Computed properties of Pb4SSe2Te (P-4m2)

This crystal was built from Cd4SSe2Te (P-4m2; itself made from CdSe by substitution) by replacing Cd by Pb.

The geometry is from PBEsol (VASP, 450 eV cutoff) under symmetry constraints. Single-point runs followed with the hybrid HSE06 (VASP). Values from the machine-learned potential MACE-MPA-0+D3(BJ) follow a separate relaxation.

Computing times, on virtual CPUs of a shared Intel Xeon server
Method | k-points | One run
PBEsol (VASP) | 6×6×2 | 3.3 min on 1 CPU
HSE06 (VASP) | 3×3×1 | 3.2 min on 2 CPUs
ωB97X (VASP) | 3×3×1 | 3.1 min on 2 CPUs
MACE-MPA-0+D3(BJ) | n/a | under 1 s on 1 CPU
One run is the wall time to compute the 8-atom cell from scratch, at fixed geometry with those k-points, plus any analysis of its bands, orbitals and charges, which differs between methods.

A machine-learned potential finds that this structure, once disturbed, distorts and gains at least 153 meV per atom. Spin-orbit coupling is left out of the properties listed below, though the crystal holds Pb and Te. The formation energy's elemental references include the S8 molecule.

Method | Band gap (eV) | Formation energy (eV/atom) | Volume per atom (Å³) | Harmonic-mean electron mass (m_e)
PBEsol | 0.35 | −0.232 | 39.59 | 0.536
HSE06 | 0.87 | n/a | n/a | n/a
MACE-MPA-0+D3(BJ) | n/a | −0.275 | 40.61 | n/a

In PBEsol the gap is indirect; the valence edge is mainly Se p, S p and Pb s; the conduction edge is mainly Pb p. ωB97X typically makes a semiconductor's gap 4.2 eV too wide. The hybrid ωB97X in the program VASP disagrees on the band gap, giving 4.37 eV. PBEsol in the program GPAW has no result, as it relaxes the crystal to another structure. PBEsol in the program Quantum ESPRESSO has no result, as it relaxes the crystal to another structure.

The polar vibrations of monochalcogenides of Ge, Sn or Pb are sensitive to the pseudopotential, the basis and, with a narrow gap or none, the k-mesh. Under one functional, two programs can differ on them by tens of cm⁻¹, and even on whether the cell is stable, so a difference between methods needn't come from the functional. At 0 K, PBEsol finds a vibration that is very soft or unstable.

The crystal is tetragonal (P-4m2). Its primitive cell in POSCAR format:
Pb4SSe2Te
1.0
0 4.8829 0
0 0 4.8829
13.2838 0 0
S Se Pb Te
1 2 4 1
Direct
0 0 0.5
0.5 0.5 0.2683
0.5 0.5 0.7317
0.5 0 0.6081
0 0.5 0.3919
0.5 0 0.1459
0 0.5 0.8541
0 0 0